Relaxed structures: FeNbGe2

Films of FeNbGe2 with (100) faces were cut to different thicknesses. Each has the bulk's composition, and bare surfaces. Indices refer to the conventional cell of the ordered crystal (P4/nmm). The in-plane lattice was held at the bulk's, and all atoms relaxed.

The (100) surface of FeNbGe2 (P4/nmm), 3.6 Å film, spin-polarized, relaxed in PBEsol:
8
Lattice="3.6248 0 0 0 9.0486 0 0 0 14.812" pbc="T T F"
Ge 1.812 8.91 6.304
Fe 0 1.645 6.527
Ge 0 4.098 6.516
Nb 0 6.741 6.88
Nb 1.812 2.307 7.932
Ge 1.812 4.951 8.296
Fe 1.812 7.404 8.285
Ge 0 0.139 8.508

The (100) surface of FeNbGe2 (P4/nmm), 3.6 Å film, spin-polarized, relaxed in r2SCAN (doubtful):
8
Lattice="3.6409 0 0 0 9.2301 0 0 0 14.812" pbc="T T F"
Ge 1.82 8.961 6.305
Fe 0 1.613 6.376
Ge 0 4.194 6.55
Nb 0 6.878 6.908
Nb 1.82 2.352 7.904
Ge 1.82 5.036 8.262
Fe 1.82 7.617 8.436
Ge 0 0.269 8.507

The (100) surface of FeNbGe2 (P4/nmm), 5.4 Å film, spin-polarized, relaxed in PBEsol:
12
Lattice="3.6248 0 0 0 9.0486 0 0 0 16.6241" pbc="T T F"
Ge 0 4.449 6.414
Ge 1.812 7.461 6.507
Nb 1.812 2.385 6.666
Fe 0 9.046 6.738
Fe 1.812 0.064 8.312
Ge 0 1.812 8.312
Ge 1.812 4.52 8.312
Nb 0 6.559 8.312
Fe 0 9.046 9.886
Nb 1.812 2.385 9.958
Ge 1.812 7.461 10.118
Ge 0 4.449 10.21

The (100) surface of FeNbGe2 (P4/nmm), 5.4 Å film, spin-polarized, relaxed in r2SCAN (doubtful):
12
Lattice="3.6409 0 0 0 9.2301 0 0 0 16.6241" pbc="T T F"
Ge 0 4.493 6.413
Fe 0 0.061 6.547
Nb 1.82 2.456 6.637
Ge 1.82 7.605 6.558
Fe 1.82 0.098 8.312
Ge 0 1.856 8.312
Ge 1.82 4.581 8.312
Nb 0 6.608 8.312
Nb 1.82 2.456 9.987
Fe 0 0.061 10.077
Ge 1.82 7.605 10.066
Ge 0 4.493 10.211

The (100) surface of FeNbGe2 (P4/nmm), 7.2 Å film, spin-polarized, relaxed in PBEsol:
16
Lattice="3.6248 0 0 0 9.0486 0 0 0 18.4361" pbc="T T F"
Ge 0 4.34 6.385
Ge 1.812 7.69 6.443
Fe 0 0.104 6.844
Nb 1.812 2.255 6.817
Nb 0 6.543 8.111
Ge 1.812 4.497 8.219
Fe 1.812 0.094 8.418
Ge 0 1.815 8.561
Ge 1.812 7.234 9.875
Fe 0 8.954 10.018
Ge 0 4.552 10.217
Nb 1.812 2.506 10.325
Nb 0 6.794 11.619
Fe 1.812 8.944 11.592
Ge 0 1.358 11.993
Ge 1.812 4.709 12.051

The (100) surface of FeNbGe2 (P4/nmm), 7.2 Å film, spin-polarized, relaxed in r2SCAN (doubtful):
16
Lattice="3.6409 0 0 0 9.2301 0 0 0 18.4361" pbc="T T F"
Ge 0 4.432 6.395
Ge 1.82 7.786 6.445
Fe 0 0.173 6.607
Nb 1.82 2.386 6.786
Nb 0 6.641 8.115
Ge 1.82 4.6 8.225
Fe 1.82 0.074 8.377
Ge 0 1.825 8.533
Ge 1.82 7.405 9.903
Fe 0 9.156 10.059
Ge 0 4.631 10.211
Nb 1.82 2.589 10.321
Nb 0 6.844 11.65
Fe 1.82 9.057 11.829
Ge 0 1.444 11.991
Ge 1.82 4.799 12.041
